Relaxed structures from a DFT study of interstitial Cl in Ga2O3 (R-3c)

They can include metastable forms and reference structures, such as a clean host or a free molecule. Learned potentials proposed many of the starting structures, and made any amorphous part.

A periodic cell (ClGa32O48, atomic moments summing to 0.9 μB), relaxed in r2SCAN:
81
Lattice="-4.9855 -8.6352 0 -9.971 0 0 -4.9855 -2.8784 -8.9624" pbc="T T T"
Ga -14.91 -8.642 -8.681
Ga -12.431 -4.347 -8.698
Ga -7.415 -4.305 -8.651
Ga -9.862 -8.624 -8.567
O -8.897 -10.226 -7.967
O -9.167 -6.897 -8.025
O -11.549 -2.8 -7.959
O -13.892 -10.046 -7.863
O -16.661 -8.784 -7.857
O -11.461 -5.748 -7.853
O -14.155 -4.476 -7.865
O -9.144 -4.418 -7.852
O -11.625 -8.737 -7.799
O -14.177 -7.085 -7.834
O -6.443 -5.754 -7.823
O -6.664 -2.737 -7.825
Ga -7.462 -7.172 -7.074
Ga -12.443 -7.166 -7.016
Ga -9.834 -2.879 -7.035
Ga -4.944 -2.922 -7.017
Ga -17.307 -10.302 -6.687
Ga -9.931 -5.731 -6.479
Ga -12.408 -10.057 -6.423
O -8.975 -8.26 -6.413
Ga -14.947 -5.775 -6.418
O -15.559 -10.245 -5.683
O -13.399 -2.995 -5.703
O -10.685 -10.221 -5.558
O -13.182 -8.502 -5.592
O -15.954 -7.233 -5.579
O -11.026 -7.054 -5.583
O -13.24 -5.884 -5.594
O -8.19 -5.907 -5.586
O -10.682 -4.183 -5.616
O -5.711 -4.201 -5.598
O -8.38 -2.882 -5.616
Cl -7.847 -9.212 -4.902
Ga -10.116 -8.53 -4.836
Ga -12.417 -4.337 -4.787
Ga -7.438 -4.3 -4.785
Ga -14.904 -8.652 -4.749
Ga -12.48 -7.142 -4.179
Ga -9.927 -2.88 -4.214
Ga -4.953 -2.882 -4.158
Ga -7.379 -7.081 -4.063
O -11.463 -8.593 -3.38
O -9.181 -7.329 -3.401
O -8.953 -4.325 -3.38
O -3.948 -4.311 -3.359
O -11.657 -2.974 -3.372
O -6.711 -2.995 -3.373
O -9.184 -1.309 -3.377
O -14.159 -7.285 -3.337
O -11.672 -5.598 -3.349
O -6.644 -5.559 -3.336
O -6.364 -8.524 -3.149
O -4.298 -1.463 -3.082
Ga -7.445 -1.43 -2.572
Ga -9.93 -5.75 -2.549
Ga -4.922 -5.72 -2.471
Ga -2.444 -1.433 -2.461
Ga -12.405 -4.288 -1.957
Ga -9.922 -8.658 -1.939
Ga -14.9 -8.605 -1.876
Ga -7.436 -4.293 -1.945
O -13.155 -8.779 -1.174
O -10.664 -7.063 -1.157
O -8.186 -8.733 -1.089
O -5.66 -7.017 -1.054
O -8.402 -5.752 -1.139
O -13.378 -5.727 -1.115
O -10.675 -4.45 -1.118
O -5.707 -4.419 -1.143
O -8.214 -2.751 -1.138
O -3.144 -2.74 -1.09
O -10.887 -1.431 -1.075
O -5.973 -1.431 -1.116
Ga -12.41 -7.201 -0.418
Ga -4.943 -2.838 -0.388
Ga -7.402 -7.165 -0.282
Ga -9.925 -2.888 -0.288

A periodic cell (ClGa32O48, charge +5), relaxed in HSE06:
81
Lattice="-4.9855 -8.6352 0 -9.971 0 0 -4.9855 -2.8784 -8.9624" pbc="T T T"
Ga -14.972 -8.662 -8.589
Ga -9.942 -8.637 -8.59
Ga -12.476 -4.294 -8.587
O -11.751 -8.666 -7.894
O -14.098 -7.077 -7.891
O -11.541 -5.841 -7.888
O -13.94 -10.083 -7.83
O -8.986 -10.072 -7.837
O -16.692 -8.77 -7.835
O -9.227 -7.033 -7.828
O -6.593 -5.661 -7.789
O -14.223 -4.476 -7.827
O -9.078 -4.412 -7.788
O -6.759 -2.878 -7.79
O -11.713 -2.746 -7.834
Ga -7.486 -7.232 -7.073
Ga -9.997 -2.855 -7.073
Ga -4.952 -2.869 -7.075
Ga -12.465 -7.198 -6.769
Ga -17.45 -10.077 -6.426
Ga -12.506 -10.015 -6.392
Ga -14.882 -5.754 -6.391
Ga -10.007 -5.827 -6.39
Ga -7.481 -4.321 -6.425
O -15.701 -10.161 -5.634
O -10.759 -10.236 -5.624
O -8.281 -8.523 -5.634
O -15.946 -7.156 -5.621
O -8.248 -5.884 -5.642
O -10.688 -4.205 -5.622
O -5.743 -4.206 -5.645
O -13.411 -2.913 -5.634
O -8.449 -2.872 -5.642
O -13.229 -8.497 -5.531
O -10.96 -7.213 -5.527
O -13.204 -5.891 -5.53
Ga -10.015 -8.684 -4.771
Ga -14.974 -8.577 -4.771
Ga -12.404 -4.334 -4.771
Ga -7.565 -7.287 -4.316
Ga -4.867 -2.91 -4.316
Ga -10.005 -2.761 -4.315
Ga -12.463 -7.197 -4.027
Cl -7.478 -4.318 -3.818
O -6.507 -8.597 -3.415
O -9.208 -7.302 -3.362
O -4.029 -4.328 -3.365
O -11.668 -3.019 -3.414
O -9.197 -1.326 -3.362
O -4.26 -1.339 -3.415
O -11.502 -8.689 -3.309
O -14.233 -7.284 -3.307
O -11.656 -5.618 -3.308
O -6.867 -5.553 -3.236
O -8.853 -4.228 -3.236
O -6.713 -3.171 -3.24
Ga -2.493 -1.44 -2.718
Ga -9.992 -5.872 -2.385
Ga -4.877 -5.72 -2.385
Ga -7.566 -1.368 -2.384
Ga -9.999 -8.691 -1.947
Ga -14.989 -8.587 -1.947
Ga -12.404 -4.316 -1.947
O -8.236 -8.763 -1.208
O -3.256 -2.758 -1.205
O -10.945 -1.444 -1.205
O -13.265 -8.754 -1.077
O -10.719 -7.117 -1.078
O -5.777 -7.055 -1.091
O -13.409 -5.727 -1.077
O -10.696 -4.43 -1.091
O -5.964 -1.479 -1.089
O -8.482 -5.781 -1.045
O -5.714 -4.46 -1.045
O -8.24 -2.725 -1.042
Ga -7.479 -4.323 -0.494
Ga -7.514 -7.256 -0.306
Ga -12.465 -7.199 -0.293
Ga -4.921 -2.884 -0.304
Ga -10.001 -2.823 -0.304
Ga -2.493 -1.443 -0.026

A periodic cell (ClGa32O48, charge +4, net moment 1 μB), relaxed in HSE06:
81
Lattice="-4.9855 -8.6352 0 -9.971 0 0 -4.9855 -2.8784 -8.9624" pbc="T T T"
Ga -7.477 -4.32 -8.915
Ga -14.98 -8.662 -8.616
Ga -9.938 -8.645 -8.618
Ga -12.472 -4.286 -8.616
O -11.75 -8.64 -7.918
O -14.076 -7.09 -7.915
O -11.566 -5.856 -7.916
O -13.946 -10.077 -7.84
O -8.978 -10.074 -7.847
O -16.696 -8.775 -7.845
O -9.231 -7.04 -7.844
O -6.57 -5.666 -7.774
O -14.215 -4.472 -7.842
O -9.089 -4.427 -7.766
O -6.765 -2.857 -7.773
O -11.716 -2.739 -7.844
Ga -7.484 -7.23 -7.075
Ga -9.998 -2.859 -7.071
Ga -4.954 -2.867 -7.074
Ga -12.466 -7.198 -6.752
Ga -17.45 -10.077 -6.424
Ga -12.497 -10.028 -6.404
Ga -14.898 -5.753 -6.406
Ga -9.999 -5.814 -6.407
Ga -7.482 -4.321 -6.242
O -10.74 -10.191 -5.673
O -15.919 -7.191 -5.664
O -10.735 -4.213 -5.672
O -15.703 -10.185 -5.63
O -8.263 -8.514 -5.634
O -8.244 -5.909 -5.647
O -5.727 -4.191 -5.646
O -13.428 -2.902 -5.631
O -8.467 -2.865 -5.639
O -13.222 -8.51 -5.537
O -10.953 -7.198 -5.536
O -13.221 -5.891 -5.537
Ga -9.994 -8.671 -4.773
Ga -14.976 -8.604 -4.773
Ga -12.425 -4.323 -4.773
Ga -7.543 -7.256 -4.307
Ga -4.907 -2.903 -4.304
Ga -9.986 -2.804 -4.302
Ga -12.466 -7.197 -4.032
O -6.505 -8.605 -3.411
O -9.203 -7.316 -3.36
O -6.65 -5.707 -3.403
O -9.12 -4.38 -3.421
O -4.021 -4.317 -3.363
O -11.676 -3.019 -3.41
O -6.659 -2.865 -3.393
O -9.211 -1.328 -3.36
O -4.248 -1.329 -3.411
O -11.486 -8.658 -3.314
O -14.221 -7.311 -3.313
O -11.69 -5.62 -3.313
Cl -7.484 -4.317 -3.156
Ga -2.491 -1.44 -2.691
Ga -10.006 -5.854 -2.423
Ga -4.892 -5.74 -2.425
Ga -7.538 -1.369 -2.427
Ga -9.982 -8.68 -1.953
Ga -14.984 -8.606 -1.952
Ga -12.422 -4.311 -1.953
O -8.234 -8.774 -1.182
O -3.245 -2.75 -1.182
O -10.956 -1.438 -1.183
O -13.248 -8.762 -1.095
O -10.72 -7.102 -1.093
O -5.761 -7.078 -1.067
O -8.467 -5.78 -1.073
O -13.424 -5.737 -1.094
O -10.723 -4.432 -1.067
O -5.723 -4.448 -1.077
O -8.248 -2.738 -1.075
O -5.949 -1.45 -1.06
Ga -7.479 -4.321 -0.425
Ga -7.512 -7.254 -0.316
Ga -12.464 -7.198 -0.298
Ga -4.923 -2.884 -0.32
Ga -10.001 -2.825 -0.317

A periodic cell (ClGa32O48, charge +3), relaxed in HSE06:
81
Lattice="-4.9855 -8.6352 0 -9.971 0 0 -4.9855 -2.8784 -8.9624" pbc="T T T"
Ga -7.477 -4.32 -8.884
Ga -14.988 -8.661 -8.629
Ga -9.935 -8.652 -8.63
Ga -12.469 -4.281 -8.628
O -11.751 -8.652 -7.929
O -14.087 -7.084 -7.926
O -11.554 -5.849 -7.925
O -13.952 -10.076 -7.842
O -8.973 -10.076 -7.842
O -16.701 -8.78 -7.841
O -9.227 -7.047 -7.842
O -6.57 -5.668 -7.757
O -14.212 -4.468 -7.841
O -9.094 -4.429 -7.753
O -6.765 -2.855 -7.758
O -11.717 -2.735 -7.841
Ga -7.484 -7.236 -7.055
Ga -10.002 -2.856 -7.054
Ga -4.95 -2.866 -7.055
Ga -12.465 -7.198 -6.798
Ga -17.449 -10.077 -6.419
Ga -12.488 -10.025 -6.41
Ga -14.9 -5.764 -6.41
Ga -10.006 -5.807 -6.41
Ga -7.482 -4.32 -6.166
O -10.73 -10.171 -5.685
O -15.905 -7.215 -5.685
O -10.758 -4.213 -5.685
O -15.707 -10.196 -5.617
O -13.218 -8.507 -5.557
O -8.248 -8.51 -5.617
O -10.957 -7.199 -5.554
O -13.218 -5.894 -5.555
O -8.251 -5.918 -5.641
O -5.713 -4.191 -5.643
O -13.438 -2.891 -5.617
O -8.476 -2.853 -5.64
Ga -9.984 -8.655 -4.767
Ga -14.964 -8.617 -4.767
Ga -12.443 -4.323 -4.767
Ga -7.51 -7.254 -4.265
Ga -4.922 -2.88 -4.266
Ga -10.004 -2.823 -4.264
Ga -12.463 -7.198 -4.058
O -6.491 -8.637 -3.4
O -9.204 -7.308 -3.36
O -6.59 -5.846 -3.366
O -9.243 -4.31 -3.351
Cl -7.479 -4.322 -3.359
O -4.023 -4.319 -3.362
O -11.712 -3.014 -3.4
O -6.602 -2.794 -3.365
O -9.207 -1.325 -3.36
O -4.235 -1.303 -3.401
O -11.477 -8.639 -3.322
O -14.201 -7.334 -3.32
O -11.712 -5.621 -3.321
Ga -2.494 -1.44 -2.663
Ga -10.003 -5.813 -2.457
Ga -4.92 -5.76 -2.457
Ga -7.512 -1.387 -2.455
Ga -9.98 -8.657 -1.955
Ga -14.97 -8.621 -1.954
Ga -12.442 -4.316 -1.955
O -8.232 -8.773 -1.167
O -3.248 -2.748 -1.166
O -10.956 -1.442 -1.165
O -13.232 -8.768 -1.103
O -10.723 -7.082 -1.105
O -8.475 -5.787 -1.079
O -13.438 -5.749 -1.104
O -5.709 -4.45 -1.081
O -8.249 -2.726 -1.078
O -5.746 -7.108 -1.035
O -10.757 -4.431 -1.035
O -5.933 -1.427 -1.036
Ga -7.477 -4.322 -0.552
Ga -7.504 -7.252 -0.312
Ga -12.464 -7.198 -0.303
Ga -4.928 -2.876 -0.312
Ga -10.004 -2.835 -0.312

A periodic cell (ClGa32O48, charge +2, net moment 1 μB), relaxed in HSE06:
81
Lattice="-4.9855 -8.6352 0 -9.971 0 0 -4.9855 -2.8784 -8.9624" pbc="T T T"
Ga -14.965 -8.689 -8.742
Ga -10.001 -8.649 -8.67
Ga -12.426 -4.37 -8.667
Ga -7.506 -4.406 -8.618
O -14.234 -4.355 -7.957
O -9.079 -10.213 -7.949
O -13.971 -10.1 -7.864
O -16.697 -8.825 -7.863
O -11.723 -8.814 -7.865
O -14.227 -7.12 -7.852
O -9.231 -7.12 -7.858
O -11.472 -5.801 -7.869
O -9.231 -4.535 -7.854
O -11.703 -2.789 -7.867
O -6.588 -2.826 -7.936
O -6.496 -5.825 -7.83
Ga -7.516 -7.256 -7.067
Ga -12.448 -7.222 -7.082
Ga -9.951 -2.949 -7.096
Ga -4.972 -2.92 -6.797
Ga -17.451 -10.15 -6.477
Ga -12.418 -10.135 -6.485
Ga -14.978 -5.78 -6.459
Ga -9.975 -5.8 -6.431
O -8.4 -2.979 -5.755
O -15.694 -10.29 -5.716
O -8.247 -8.587 -5.663
O -13.145 -8.536 -5.698
O -15.993 -7.223 -5.669
O -13.219 -5.881 -5.721
O -10.74 -10.255 -5.576
O -10.945 -7.245 -5.625
O -8.236 -5.923 -5.627
O -5.713 -4.251 -5.582
O -10.734 -4.231 -5.621
O -13.425 -2.898 -5.578
Ga -14.918 -8.654 -5.449
Ga -9.956 -8.689 -4.785
Ga -12.471 -4.369 -4.792
Ga -7.462 -4.34 -4.788
Ga -9.959 -3 -4.262
Ga -12.37 -7.237 -4.233
Ga -7.564 -7.144 -4.243
Ga -4.973 -2.933 -4.074
O -14.154 -7.109 -3.618
O -8.874 -1.565 -3.606
O -11.481 -8.666 -3.36
O -9.269 -7.353 -3.402
O -6.717 -5.657 -3.377
O -11.703 -5.643 -3.405
O -8.976 -4.38 -3.406
O -3.981 -4.367 -3.358
O -11.68 -2.988 -3.371
O -6.691 -3.083 -3.344
O -4.254 -1.349 -3.341
Cl -15.225 -9.07 -3.249
O -6.874 -8.458 -3.121
Ga -9.976 -5.787 -2.591
Ga -5.008 -5.816 -2.512
Ga -7.411 -1.492 -2.498
Ga -2.571 -1.513 -2.455
Ga -9.973 -8.662 -1.96
Ga -12.482 -4.384 -1.973
Ga -7.478 -4.353 -1.973
O -10.719 -7.102 -1.151
O -8.478 -5.785 -1.163
O -10.749 -4.519 -1.156
O -13.201 -8.798 -1.108
O -5.766 -7.101 -1.079
O -13.452 -5.817 -1.13
O -5.749 -4.503 -1.131
O -8.244 -2.808 -1.105
O -3.262 -2.826 -1.129
O -5.966 -1.484 -1.129
O -8.309 -8.836 -1.021
O -10.996 -1.539 -1.021
Ga -14.959 -8.695 -0.509
Ga -7.548 -7.215 -0.359
Ga -12.417 -7.217 -0.343
Ga -9.98 -3.009 -0.327
Ga -4.995 -2.938 -0.319

A periodic cell (ClGa32O48, charge +1), relaxed in HSE06:
81
Lattice="-4.9855 -8.6352 0 -9.971 0 0 -4.9855 -2.8784 -8.9624" pbc="T T T"
Ga -14.97 -8.627 -8.703
Ga -9.868 -8.554 -8.724
Ga -12.478 -4.312 -8.712
Ga -7.355 -4.385 -8.523
O -6.733 -2.628 -7.968
O -8.97 -10.045 -7.891
O -16.685 -8.779 -7.893
O -14.132 -7.075 -7.91
O -9.163 -7.019 -7.879
O -6.432 -5.868 -7.897
O -11.448 -5.72 -7.916
O -14.213 -4.447 -7.872
O -9.156 -4.424 -7.866
O -11.701 -2.752 -7.903
O -13.974 -10.006 -7.832
O -11.587 -8.673 -7.833
Ga -12.393 -7.16 -7.06
Ga -9.971 -2.854 -7.072
Ga -4.984 -2.817 -7.14
Ga -7.459 -7.241 -7.028
Ga -17.454 -10.101 -6.474
Ga -14.866 -5.911 -6.526
Ga -9.952 -5.745 -6.471
Ga -12.489 -10.086 -6.381
O -6.305 -3.961 -6.154
O -8.23 -8.527 -5.655
O -15.943 -7.249 -5.653
O -10.933 -7.191 -5.664
O -13.153 -5.93 -5.668
O -10.746 -4.199 -5.666
O -13.479 -2.898 -5.658
O -15.757 -10.209 -5.64
O -10.727 -10.212 -5.647
O -13.239 -8.508 -5.64
O -8.239 -5.907 -5.612
O -8.55 -2.843 -5.618
O -5.408 -4.593 -5.231
Ga -9.966 -8.634 -4.918
Ga -14.978 -8.657 -4.818
Ga -12.476 -4.342 -4.841
Ga -7.621 -4.322 -4.756
Ga -10.016 -2.878 -4.264
Ga -12.515 -7.192 -4.249
Ga -7.511 -7.209 -4.205
Ga -4.963 -2.878 -4.182
O -11.62 -8.698 -3.486
O -9.3 -7.322 -3.452
O -6.748 -3.039 -3.453
O -6.539 -8.659 -3.391
O -14.242 -7.318 -3.41
O -11.735 -5.648 -3.417
O -9.042 -4.304 -3.393
O -11.709 -3.06 -3.438
O -9.288 -1.32 -3.397
O -4.255 -1.306 -3.429
O -6.803 -5.662 -3.327
O -3.971 -4.312 -3.333
Ga -2.483 -1.552 -2.686
Ga -5.015 -5.752 -2.594
Ga -10.011 -5.747 -2.598
Ga -7.586 -1.507 -2.599
Ga -10.304 -8.607 -2.175
Ga -14.996 -8.617 -1.972
Ga -12.482 -4.342 -1.967
Ga -7.471 -4.326 -1.969
O -13.252 -8.771 -1.163
Cl -8.348 -8.632 -1.157
O -10.792 -7.055 -1.208
O -5.715 -7.018 -1.16
O -10.732 -4.458 -1.179
O -5.729 -4.412 -1.163
O -8.25 -2.758 -1.185
O -3.227 -2.732 -1.168
O -6.019 -1.448 -1.206
O -13.439 -5.758 -1.145
O -8.471 -5.709 -1.121
O -10.974 -1.437 -1.136
Ga -9.968 -2.892 -0.384
Ga -4.965 -2.828 -0.361
Ga -12.478 -7.203 -0.339
Ga -7.341 -6.902 -0.18

A periodic cell (ClGa32O48, net moment 1 μB), relaxed in HSE06:
81
Lattice="-4.9855 -8.6352 0 -9.971 0 0 -4.9855 -2.8784 -8.9624" pbc="T T T"
Ga -14.978 -8.607 -8.695
Ga -9.876 -8.562 -8.727
Ga -12.475 -4.317 -8.718
Ga -7.305 -4.341 -8.358
O -11.716 -11.128 -8.032
O -6.477 -5.978 -8.02
O -8.98 -10.057 -7.877
O -16.69 -8.803 -7.884
O -14.175 -7.047 -7.889
O -9.18 -7.025 -7.875
O -11.446 -5.711 -7.909
O -14.204 -4.439 -7.887
O -9.15 -4.423 -7.853
O -11.705 -2.761 -7.894
O -14.001 -9.995 -7.829
O -11.617 -8.627 -7.845
Ga -12.453 -7.12 -7.065
Ga -9.971 -2.851 -7.063
Ga -5.017 -2.828 -7.119
Ga -7.47 -7.261 -7.034
Ga -17.461 -10.123 -6.468
Ga -14.981 -5.753 -6.471
Ga -9.954 -5.752 -6.463
O -6.39 -4.092 -6.514
Ga -12.498 -10.064 -6.438
O -10.748 -10.251 -5.654
O -8.243 -8.546 -5.653
O -15.962 -7.23 -5.65
O -10.946 -7.199 -5.661
O -13.189 -5.898 -5.677
O -10.735 -4.199 -5.663
O -15.75 -10.215 -5.639
O -13.245 -8.5 -5.646
O -8.233 -5.924 -5.617
O -13.481 -2.918 -5.645
O -8.505 -2.846 -5.622
Ga -9.984 -8.658 -4.916
O -5.429 -4.644 -4.927
Ga -7.448 -4.331 -4.86
Ga -14.984 -8.648 -4.826
Ga -12.461 -4.342 -4.811
Ga -12.513 -7.187 -4.266
Ga -9.961 -2.9 -4.261
Ga -7.517 -7.217 -4.199
Ga -4.96 -2.899 -4.176
O -11.605 -8.699 -3.496
O -9.304 -7.333 -3.453
O -6.538 -8.672 -3.389
O -14.236 -7.317 -3.414
O -11.72 -5.66 -3.432
O -8.993 -4.327 -3.428
O -11.669 -3.051 -3.434
O -6.752 -3.015 -3.428
O -9.28 -1.313 -3.402
O -4.256 -1.315 -3.433
O -3.912 -4.298 -3.271
O -6.825 -5.727 -3.246
Ga -9.992 -5.74 -2.613
Ga -5.012 -5.74 -2.613
Ga -2.472 -1.569 -2.644
Ga -7.585 -1.496 -2.596
Ga -10.284 -8.605 -2.174
Ga -15.001 -8.619 -1.968
Ga -7.479 -4.311 -2.014
Ga -12.469 -4.342 -1.931
O -13.246 -8.766 -1.174
O -10.794 -7.058 -1.21
O -5.686 -7.002 -1.162
O -10.714 -4.473 -1.208
O -5.731 -4.405 -1.17
O -8.254 -2.755 -1.183
O -3.23 -2.736 -1.182
O -6.015 -1.442 -1.199
Cl -8.347 -8.649 -1.13
O -13.424 -5.763 -1.123
O -8.49 -5.682 -1.12
O -10.967 -1.427 -1.11
Ga -9.97 -2.901 -0.368
Ga -4.946 -2.827 -0.365
Ga -12.472 -7.208 -0.331
Ga -7.34 -6.854 -0.239

A periodic cell (ClGa32O48, charge -1), relaxed in HSE06:
81
Lattice="-4.9855 -8.6352 0 -9.971 0 0 -4.9855 -2.8784 -8.9624" pbc="T T T"
Ga -9.87 -8.564 -8.798
Ga -14.971 -8.593 -8.674
Ga -12.477 -4.316 -8.723
Ga -7.289 -4.331 -8.295
O -6.543 -6.036 -8.111
O -11.734 -11.075 -8.034
O -8.984 -10.062 -7.869
O -16.68 -8.818 -7.862
O -11.622 -8.585 -7.879
O -14.202 -7.027 -7.864
O -9.198 -7.032 -7.89
O -11.449 -5.708 -7.916
O -14.185 -4.427 -7.895
O -9.154 -4.419 -7.854
O -11.71 -2.768 -7.888
O -14.024 -9.995 -7.813
Ga -7.473 -7.266 -7.054
Ga -12.479 -7.1 -7.075
Ga -9.976 -2.854 -7.063
Ga -5.043 -2.83 -7.143
O -6.347 -4.195 -6.615
Ga -17.478 -10.142 -6.461
Ga -12.507 -10.047 -6.469
Ga -9.958 -5.761 -6.474
Ga -15.023 -5.663 -6.34
O -10.764 -10.273 -5.668
O -8.258 -8.559 -5.655
O -13.251 -8.492 -5.653
O -10.956 -7.207 -5.673
O -13.199 -5.87 -5.662
O -10.724 -4.202 -5.668
O -15.75 -10.22 -5.642
O -15.976 -7.222 -5.644
O -8.237 -5.93 -5.629
O -13.497 -2.945 -5.628
O -8.471 -2.86 -5.636
Ga -10.004 -8.686 -4.924
Ga -7.372 -4.341 -4.932
Ga -14.992 -8.647 -4.831
Ga -12.424 -4.332 -4.761
O -5.479 -4.753 -4.648
Ga -12.506 -7.184 -4.27
Ga -9.918 -2.9 -4.259
Ga -7.553 -7.245 -4.202
Ga -4.944 -2.949 -4.149
O -11.61 -8.702 -3.503
O -9.329 -7.354 -3.462
O -6.537 -8.683 -3.395
O -14.241 -7.292 -3.432
O -11.686 -5.682 -3.443
O -8.984 -4.334 -3.436
O -11.606 -3.027 -3.434
O -6.763 -2.997 -3.419
O -9.267 -1.295 -3.414
O -4.257 -1.329 -3.442
O -3.779 -4.248 -3.221
O -6.948 -5.844 -3.133
Ga -5.076 -5.65 -2.863
Ga -9.983 -5.743 -2.613
Ga -2.461 -1.58 -2.636
Ga -7.586 -1.491 -2.591
Ga -10.28 -8.605 -2.179
Ga -15 -8.587 -1.965
Ga -7.502 -4.309 -2.034
Ga -12.453 -4.336 -1.852
O -13.238 -8.756 -1.184
O -10.786 -7.068 -1.207
O -5.661 -6.984 -1.171
O -10.691 -4.471 -1.217
O -5.718 -4.389 -1.24
O -8.264 -2.753 -1.181
O -3.237 -2.712 -1.192
O -6.012 -1.434 -1.195
Cl -8.342 -8.641 -1.127
O -13.375 -5.761 -1.084
O -8.511 -5.669 -1.086
O -10.953 -1.401 -1.097
Ga -4.945 -2.829 -0.38
Ga -12.458 -7.208 -0.323
Ga -7.31 -6.831 -0.28
Ga -9.977 -2.886 -0.324

A periodic cell (ClGa32O48, charge +5), relaxed in DD-RSH-CAM:
81
Lattice="-4.9855 -8.6352 0 -9.971 0 0 -4.9855 -2.8784 -8.9624" pbc="T T T"
Ga -14.972 -8.661 -8.594
Ga -9.942 -8.637 -8.594
Ga -12.477 -4.295 -8.592
O -11.753 -8.662 -7.895
O -14.094 -7.077 -7.893
O -11.542 -5.844 -7.89
O -13.943 -10.081 -7.831
O -8.987 -10.073 -7.837
O -16.692 -8.768 -7.836
O -9.228 -7.036 -7.83
O -6.593 -5.657 -7.784
O -14.219 -4.474 -7.83
O -9.074 -4.414 -7.783
O -6.763 -2.88 -7.785
O -11.712 -2.748 -7.835
Ga -7.489 -7.232 -7.07
Ga -9.995 -2.854 -7.069
Ga -4.952 -2.872 -7.071
Ga -12.465 -7.198 -6.763
Ga -17.45 -10.077 -6.433
Ga -12.51 -10.013 -6.397
Ga -14.878 -5.752 -6.397
Ga -10.007 -5.832 -6.395
Ga -7.481 -4.321 -6.42
O -8.246 -5.895 -5.659
O -5.735 -4.198 -5.661
O -8.459 -2.869 -5.659
O -15.704 -10.161 -5.632
O -10.762 -10.236 -5.622
O -8.281 -8.525 -5.632
O -15.944 -7.154 -5.62
O -10.687 -4.208 -5.62
O -13.409 -2.912 -5.632
O -13.232 -8.494 -5.534
O -10.962 -7.217 -5.531
O -13.2 -5.889 -5.533
Ga -10.016 -8.687 -4.765
Ga -14.977 -8.575 -4.766
Ga -12.401 -4.334 -4.764
Ga -7.567 -7.297 -4.324
Ga -4.856 -2.907 -4.324
Ga -10.013 -2.754 -4.323
Ga -12.463 -7.197 -4.034
Cl -7.477 -4.318 -3.811
O -6.508 -8.6 -3.415
O -9.208 -7.301 -3.361
O -4.03 -4.327 -3.363
O -11.67 -3.018 -3.414
O -9.197 -1.326 -3.361
O -4.257 -1.338 -3.415
O -11.502 -8.684 -3.305
O -14.23 -7.288 -3.304
O -11.659 -5.619 -3.304
O -6.72 -3.177 -3.253
O -6.869 -5.543 -3.249
O -8.843 -4.231 -3.249
Ga -2.493 -1.44 -2.708
Ga -9.997 -5.879 -2.375
Ga -4.869 -5.723 -2.376
Ga -7.569 -1.359 -2.374
Ga -9.999 -8.693 -1.95
Ga -14.991 -8.587 -1.951
Ga -12.402 -4.315 -1.95
O -8.239 -8.768 -1.199
O -3.251 -2.758 -1.197
O -10.947 -1.44 -1.197
O -13.264 -8.752 -1.078
O -10.722 -7.117 -1.08
O -5.779 -7.055 -1.093
O -13.408 -5.729 -1.079
O -10.694 -4.428 -1.093
O -5.962 -1.481 -1.092
O -8.487 -5.779 -1.036
O -5.713 -4.465 -1.036
O -8.235 -2.721 -1.034
Ga -7.478 -4.323 -0.489
Ga -7.519 -7.255 -0.302
Ga -12.465 -7.199 -0.285
Ga -4.92 -2.89 -0.301
Ga -9.996 -2.819 -0.301
Ga -2.493 -1.443 -0.023

A periodic cell (ClGa32O48, charge +4, net moment 1 μB), relaxed in DD-RSH-CAM:
81
Lattice="-4.9855 -8.6352 0 -9.971 0 0 -4.9855 -2.8784 -8.9624" pbc="T T T"
Ga -7.478 -4.318 -8.914
Ga -14.978 -8.662 -8.611
Ga -9.939 -8.643 -8.622
Ga -12.475 -4.285 -8.63
O -8.983 -10.077 -7.857
O -11.756 -8.642 -7.923
O -14.087 -7.082 -7.904
O -9.229 -7.038 -7.862
O -11.56 -5.854 -7.919
O -13.951 -10.077 -7.818
O -16.697 -8.769 -7.844
O -6.561 -5.666 -7.787
O -14.215 -4.462 -7.841
O -9.078 -4.422 -7.752
O -6.769 -2.851 -7.777
O -11.726 -2.738 -7.837
Ga -7.489 -7.226 -7.079
Ga -10.005 -2.857 -7.076
Ga -4.961 -2.862 -7.064
Ga -12.466 -7.196 -6.766
Ga -17.455 -10.076 -6.436
Ga -12.501 -10.023 -6.399
Ga -14.899 -5.75 -6.414
Ga -10.006 -5.816 -6.428
Ga -7.489 -4.32 -6.231
O -10.741 -10.182 -5.686
O -15.929 -7.18 -5.652
O -8.243 -5.924 -5.688
O -10.728 -4.207 -5.663
O -5.734 -4.183 -5.652
O -15.709 -10.181 -5.632
O -8.275 -8.52 -5.644
O -10.957 -7.195 -5.556
O -13.426 -2.9 -5.627
O -8.464 -2.867 -5.626
O -13.229 -8.5 -5.541
O -13.219 -5.89 -5.548
Ga -10.011 -8.667 -4.764
Ga -14.984 -8.598 -4.778
Ga -12.425 -4.329 -4.768
Ga -7.563 -7.292 -4.324
Ga -4.876 -2.893 -4.306
Ga -9.999 -2.802 -4.327
Ga -12.481 -7.185 -4.051
O -9.102 -4.559 -3.49
O -6.494 -8.614 -3.419
O -9.208 -7.334 -3.354
O -6.775 -5.701 -3.415
O -4.009 -4.335 -3.367
O -11.665 -3.026 -3.412
O -9.2 -1.356 -3.368
O -4.207 -1.301 -3.414
O -11.482 -8.611 -3.313
O -14.237 -7.307 -3.319
O -11.699 -5.624 -3.315
Cl -7.6 -4.405 -3.172
O -6.36 -2.662 -3.174
Ga -2.47 -1.443 -2.678
Ga -10.044 -5.895 -2.402
Ga -4.899 -5.736 -2.416
Ga -7.533 -1.338 -2.448
Ga -9.962 -8.685 -1.959
Ga -14.985 -8.601 -1.957
Ga -12.425 -4.317 -1.957
O -8.224 -8.772 -1.166
O -3.24 -2.752 -1.18
O -10.956 -1.434 -1.183
O -13.248 -8.76 -1.11
O -10.722 -7.112 -1.079
O -5.768 -7.067 -1.088
O -13.425 -5.743 -1.097
O -5.723 -4.467 -1.07
O -10.72 -4.434 -1.08
O -8.25 -2.733 -1.06
O -8.485 -5.791 -1.032
O -5.926 -1.421 -1.02
Ga -7.482 -4.321 -0.46
Ga -7.507 -7.257 -0.294
Ga -12.469 -7.201 -0.292
Ga -4.924 -2.886 -0.331
Ga -10.007 -2.824 -0.308
